Relaxed structures: NbNiSi

Films of NbNiSi with (110) faces were cut to different thicknesses. Each has the bulk's composition, and bare surfaces. Indices refer to the conventional cell of the ordered crystal (F-43m). The in-plane lattice was held at the bulk's, and all atoms relaxed.

The (110) surface of NbNiSi (F-43m), 4.0 Å film, relaxed in PBEsol:
6
Lattice="5.6143 0 0 0 3.9699 0 0 0 14.9849" pbc="T T F"
Si 1.38 0 6.513
Ni 2.792 1.985 6.477
Nb 4.249 0 6.634
Nb 1.442 1.985 8.351
Ni 5.6 0 8.508
Si 4.187 1.985 8.472

The (110) surface of NbNiSi (F-43m), 6.0 Å film, relaxed in PBEsol:
9
Lattice="5.6143 0 0 0 3.9699 0 0 0 16.9699" pbc="T T F"
Si 1.386 0 6.438
Nb 4.24 0 6.544
Ni 2.832 1.985 6.6
Ni 5.573 0 8.485
Nb 1.389 1.985 8.485
Si 4.193 1.985 8.485
Nb 4.24 0 10.426
Ni 2.832 1.985 10.37
Si 1.386 0 10.531

The (110) surface of NbNiSi (F-43m), 7.9 Å film, relaxed in PBEsol:
12
Lattice="5.6143 0 0 0 3.9699 0 0 0 18.9548" pbc="T T F"
Si 1.384 0 6.407
Nb 4.279 0 6.529
Ni 2.836 1.985 6.598
Ni 5.586 0 8.532
Nb 1.375 1.985 8.453
Si 4.191 1.985 8.456
Ni 2.779 1.985 10.422
Si 1.384 0 10.499
Nb 4.182 0 10.502
Ni 0.029 0 12.357
Nb 1.472 1.985 12.426
Si 4.191 1.985 12.548

The (110) surface of NbNiSi (F-43m), 9.9 Å film, relaxed in PBEsol:
15
Lattice="5.6143 0 0 0 3.9699 0 0 0 20.9398" pbc="T T F"
Si 1.379 0 6.412
Nb 4.277 0 6.541
Ni 2.837 1.985 6.6
Si 4.214 1.985 8.444
Ni 5.595 0 8.527
Nb 1.397 1.985 8.458
Si 1.373 0 10.47
Nb 4.162 0 10.47
Ni 2.79 1.985 10.47
Ni 5.595 0 12.413
Nb 1.397 1.985 12.482
Si 4.214 1.985 12.495
Ni 2.837 1.985 14.34
Nb 4.277 0 14.399
Si 1.379 0 14.528
